Relaxed structures: Ga6PSb5

One point defect at a time was put into Ga6PSb5: Ga vacancy (site 2 of 6); Sb vacancy (site 1 of 5); Sb vacancy (site 2 of 5). The perfect cell has 24 atoms. Its lattice was held, and the atoms relaxed.

Ga6PSb5 (Pm), relaxed in r2SCAN:
{"group": "Pm", "cell": {"a": 7.376, "b": 4.26, "c": 10.419, "beta": 90.02}, "sites": [["Ga", "1a", 0.0219, 0, 0.9932], ["Ga", "1a", 0.3327, 0, 0.6871], ["Ga", "1a", 0.6646, 0, 0.327], ["Ga", "1b", 0.169, 0.5, 0.3403], ["Ga", "1b", 0.4808, 0.5, 0.9881], ["Ga", "1b", 0.8323, 0.5, 0.6646], ["P", "1a", 0.3336, 0, 0.9167], ["Sb", "1a", 0.005, 0, 0.2494], ["Sb", "1a", 0.6608, 0, 0.5823], ["Sb", "1b", 0.1708, 0.5, 0.5932], ["Sb", "1b", 0.4949, 0.5, 0.2419], ["Sb", "1b", 0.8337, 0.5, 0.9161]]}

Ga6PSb5 (Pm), relaxed in PBEsol:
{"group": "Pm", "cell": {"a": 7.349, "b": 4.246, "c": 10.382, "beta": 90.02}, "sites": [["Ga", "1a", 0.0224, 0, 0.993], ["Ga", "1a", 0.3328, 0, 0.6877], ["Ga", "1a", 0.6645, 0, 0.3266], ["Ga", "1b", 0.1691, 0.5, 0.3407], ["Ga", "1b", 0.4802, 0.5, 0.9874], ["Ga", "1b", 0.8321, 0.5, 0.6647], ["P", "1a", 0.3341, 0, 0.9172], ["Sb", "1a", 0.0052, 0, 0.2492], ["Sb", "1a", 0.6604, 0, 0.582], ["Sb", "1b", 0.1711, 0.5, 0.5935], ["Sb", "1b", 0.4947, 0.5, 0.2414], ["Sb", "1b", 0.8335, 0.5, 0.9166]]}

Ga6PSb5 (Pm), relaxed in r2SCAN+D3(BJ)-ATM:
{"group": "Pm", "cell": {"a": 7.344, "b": 4.241, "c": 10.376, "beta": 90.02}, "sites": [["Ga", "1a", 0.169, 0, 0.3405], ["Ga", "1a", 0.4807, 0, 0.988], ["Ga", "1a", 0.8322, 0, 0.6645], ["Ga", "1b", 0.022, 0.5, 0.9933], ["Ga", "1b", 0.3328, 0.5, 0.6873], ["Ga", "1b", 0.6645, 0.5, 0.3268], ["P", "1b", 0.3338, 0.5, 0.9169], ["Sb", "1a", 0.171, 0, 0.5933], ["Sb", "1a", 0.4948, 0, 0.2417], ["Sb", "1a", 0.8336, 0, 0.9162], ["Sb", "1b", 0.0049, 0.5, 0.2494], ["Sb", "1b", 0.6607, 0.5, 0.5821]]}

A neutral Ga vacancy (site 2 of 6) in Ga6PSb5 (Pm), 24-atom cell, relaxed in r2SCAN:
23
Lattice="-7.376 4.2599 0.0012 7.376 4.2599 -0.0012 0.0017 4.2599 -10.4189" pbc="T T T"
Sb 3.807 6.39 -8.216
Sb -3.674 6.39 -7.921
Sb 0.085 4.259 -7.836
Sb 0.085 8.521 -7.836
Ga 1.392 6.39 -6.983
Ga 4.927 8.483 -7.034
Ga -2.449 8.556 -7.033
Ga -6.072 6.39 -6.853
Sb -2.539 4.227 -4.346
Sb 1.217 6.39 -4.291
Sb -2.539 8.553 -4.346
Sb -6.098 6.39 -4.208
Ga -1.225 2.13 -3.432
Ga -1.323 6.39 -3.393
Ga -4.955 4.221 -3.167
Ga 2.421 4.299 -3.168
Sb -1.254 2.13 -0.808
P -4.929 4.203 -0.826
P 2.447 4.317 -0.827
Sb -1.405 6.39 -0.712
Ga 3.427 6.39 -0.186
Ga -7.188 4.201 -0.105
Ga 0.188 4.319 -0.107

A neutral Ga vacancy (site 2 of 6) in Ga6PSb5 (Pm), 24-atom cell, relaxed in PBEsol:
23
Lattice="-7.3493 4.2458 0.0014 7.3493 4.2458 -0.0014 0.002 4.2458 -10.3819" pbc="T T T"
Sb 3.762 6.369 -8.335
Sb -3.651 6.369 -7.893
Sb 0.075 4.241 -7.813
Sb 0.075 8.496 -7.813
Ga 1.399 6.369 -6.954
Ga 4.882 8.413 -7.03
Ga -2.468 8.57 -7.029
Ga -6.047 6.369 -6.823
Sb -2.537 4.204 -4.342
Sb 1.222 6.369 -4.261
Sb -2.537 8.533 -4.342
Sb -6.065 6.369 -4.18
Ga -1.219 2.123 -3.4
Ga -1.321 6.369 -3.391
Ga -4.929 4.208 -3.122
Ga 2.42 4.284 -3.123
Sb -1.242 2.123 -0.776
P -4.866 4.234 -0.773
P 2.483 4.257 -0.775
Sb -1.451 6.369 -0.699
Ga 3.408 6.369 -0.187
Ga 0.199 4.332 -0.121
Ga 0.199 8.405 -0.121

A neutral Sb vacancy (site 1 of 5) in Ga6PSb5 (Pm), 24-atom cell, relaxed in r2SCAN:
23
Lattice="-7.376 4.2599 0.0012 7.376 4.2599 -0.0012 0.0017 4.2599 -10.4189" pbc="T T T"
Sb 0.016 4.269 -8
Sb -3.728 6.39 -8.016
Sb 3.654 6.39 -8.023
Sb 0.016 8.51 -8
Ga -2.476 8.524 -7.058
Ga 4.9 8.516 -7.059
Ga 1.235 6.39 -6.995
Ga 1.216 10.65 -6.942
Sb -2.42 4.122 -4.401
Sb 1.259 6.39 -4.354
Sb -2.42 8.658 -4.401
Sb -6.335 6.39 -4.28
Ga -1.263 6.39 -3.628
Ga 2.459 4.226 -3.397
Ga -4.917 4.293 -3.395
P -4.896 4.26 -0.999
P 2.48 4.26 -1.001
Sb -1.213 6.39 -1.004
Ga -1.249 2.13 -0.786
Ga 0.177 4.179 -0.283
Ga -7.199 4.341 -0.281
Ga -3.822 6.39 -0.262
Ga 3.643 6.39 -0.332

A neutral Sb vacancy (site 1 of 5) in Ga6PSb5 (Pm), 24-atom cell, relaxed in PBEsol:
23
Lattice="-7.3493 4.2458 0.0014 7.3493 4.2458 -0.0014 0.002 4.2458 -10.3819" pbc="T T T"
Sb 0.013 4.258 -7.983
Sb -3.72 6.369 -7.962
Sb 3.654 6.369 -7.996
Sb 0.013 8.48 -7.983
Ga 1.236 6.369 -6.961
Ga -2.463 8.499 -6.998
Ga 4.886 8.484 -6.999
Ga 1.189 10.614 -6.879
Sb -2.355 4.012 -4.343
Sb 1.252 6.369 -4.326
Sb -2.355 8.726 -4.343
Sb -6.441 6.369 -4.213
Ga -1.298 6.369 -3.665
Ga 2.465 4.18 -3.415
Ga -4.885 4.311 -3.414
P -4.866 4.247 -1.01
P 2.483 4.244 -1.011
Sb -1.208 6.369 -1.029
Ga -1.25 2.123 -0.861
Ga 0.191 4.172 -0.293
Ga -7.158 4.32 -0.292
Ga -3.806 6.369 -0.267
Ga 3.618 6.369 -0.325

A neutral Sb vacancy (site 2 of 5) in Ga6PSb5 (Pm), 24-atom cell, relaxed in r2SCAN:
23
Lattice="-7.376 4.2599 0.0012 7.376 4.2599 -0.0012 0.0017 4.2599 -10.4189" pbc="T T T"
Sb -3.763 6.39 -7.886
Sb -0.052 4.3 -7.799
Sb 3.301 6.39 -7.754
Sb -0.052 8.48 -7.799
Ga 4.79 8.428 -7.07
Ga -2.585 8.611 -7.068
Ga 1.163 10.65 -6.978
Ga 0.904 6.39 -6.336
Sb -2.42 4.309 -4.403
Sb -2.42 8.471 -4.403
Sb -6.184 6.39 -4.31
Ga -0.722 6.39 -3.904
Ga 6.078 6.39 -3.474
Ga 2.639 4.011 -3.184
Ga -4.736 4.508 -3.182
Sb -1.114 6.39 -1.099
Sb -1.204 2.13 -0.865
P -4.889 4.261 -0.843
P 2.487 4.259 -0.845
Ga 3.63 2.13 -0.079
Ga -7.215 4.239 -0.07
Ga 0.161 4.28 -0.071
Ga 3.58 6.39 -0.113

A neutral Sb vacancy (site 2 of 5) in Ga6PSb5 (Pm), 24-atom cell, relaxed in PBEsol:
23
Lattice="-7.3493 4.2458 0.0014 7.3493 4.2458 -0.0014 0.002 4.2458 -10.3819" pbc="T T T"
Sb -3.744 6.369 -7.855
Sb -0.04 4.305 -7.767
Sb -0.04 8.432 -7.767
Sb 3.258 6.369 -7.727
Ga 4.776 8.39 -7.059
Ga -2.573 8.593 -7.057
Ga 1.156 10.614 -6.965
Ga 0.903 6.369 -6.25
Sb -2.406 4.309 -4.396
Sb -2.406 8.429 -4.396
Sb -6.179 6.369 -4.306
Ga -0.696 6.369 -3.879
Ga 6.038 6.369 -3.463
Ga 2.625 3.992 -3.178
Ga -4.725 4.499 -3.177
Sb -1.113 6.369 -1.096
Sb -1.2 2.123 -0.859
P -4.868 4.246 -0.837
P 2.482 4.246 -0.838
Ga -7.183 4.227 -0.069
Ga 0.166 4.264 -0.071
Ga -3.736 6.369 -0.088
Ga 3.565 6.369 -0.112

A neutral Sb vacancy (site 2 of 5) in Ga6PSb5 (Pm), 24-atom cell, relaxed in r2SCAN+D3(BJ)-ATM:
23
Lattice="-7.3442 4.2414 0.0015 7.3442 4.2414 -0.0015 0.0021 4.2414 -10.3758" pbc="T T T"
Sb -3.748 6.362 -7.854
Sb -0.047 4.288 -7.761
Sb -0.047 8.436 -7.761
Sb 3.285 6.362 -7.724
Ga 4.772 8.393 -7.044
Ga -2.572 8.573 -7.042
Ga 1.156 10.603 -6.948
Ga 0.911 6.362 -6.286
Sb -2.411 4.293 -4.387
Sb -2.411 8.431 -4.387
Sb -6.16 6.362 -4.293
Ga -0.71 6.362 -3.884
Ga 6.048 6.362 -3.462
Ga 2.614 4.013 -3.182
Ga -4.73 4.47 -3.18
Sb -1.105 6.362 -1.09
Sb -1.201 2.121 -0.861
P -4.868 4.241 -0.843
P 2.477 4.242 -0.844
Ga -7.18 4.225 -0.064
Ga 0.164 4.258 -0.065
Ga -3.729 6.362 -0.086
Ga 3.563 6.362 -0.113
